Crystal record: Ta2Ru6AlZn3 (I4mm)

This crystal was built from TaRh3In2 (P4/mmm) by replacing Rh by Ru, then replacing In by Al, then replacing 75% of the Al by Zn in an ordered pattern.

The geometry is from r2SCAN (500 eV cutoff) under symmetry constraints. Values from PBEsol and the machine-learned potential MACE-MPA-0 follow a separate relaxation.

Computing times, on virtual CPUs of a shared AMD EPYC server
Method | k-points | One run
r2SCAN | 7×7×7 | 1.7 min on 1 CPU
PBEsol | 7×7×7 | 65 s on 1 CPU
MACE-MPA-0 | n/a | under 1 s on 1 CPU
One run is the wall time to compute the 12-atom cell from scratch, at fixed geometry with those k-points, plus any analysis of its bands, orbitals and charges, which differs between methods.

The density of states is a broadened average over interpolated bands, and can be 20% or more from the value at the Fermi level itself.

The crystal is tetragonal (I4mm). Its primitive cell in extended XYZ format, in Å:
12
Lattice="-3.0964 3.0964 0 -3.0964 -3.0964 0 3.0964 0 8.8715" pbc="T T T"
Ru -1.548 -1.548 4.445
Ru -1.548 1.548 4.445
Ru -1.548 -1.548 1.519
Ru -1.548 1.548 1.519
Ru -1.548 -1.548 7.347
Ru -1.548 1.548 7.347
Zn 0 0 3.043
Zn -3.096 0 3.023
Zn 0 0 5.838
Al -3.096 0 5.809
Ta 0 0 0.022
Ta -3.096 0 0.001

Property | r2SCAN | PBEsol | MACE-MPA-0
Formation energy (eV/atom) | −0.350 | −0.278 | −0.308
Volume per atom (Å³) | 14.18 | 13.99 | 14.62
Bulk modulus (GPa) | n/a | 232 | n/a
Density of states within 0.4 eV of E_F (states/eV per atom) | 0.65 | 0.69 | n/a
Shear modulus (GPa) | n/a | 103 | n/a

It has no band gap in r2SCAN, and the states at the Fermi level are mainly Ru d.

At 0 K, r2SCAN finds no imaginary vibration at the zone centre, though MACE-MPA-0 finds it unstable, with imaginary vibration at the zone centre (down to 50i cm⁻¹). Its r2SCAN energy of mixing from TaRu3Al2 and TaRu3Zn2 in the P4/mmm structure is +7 meV/atom.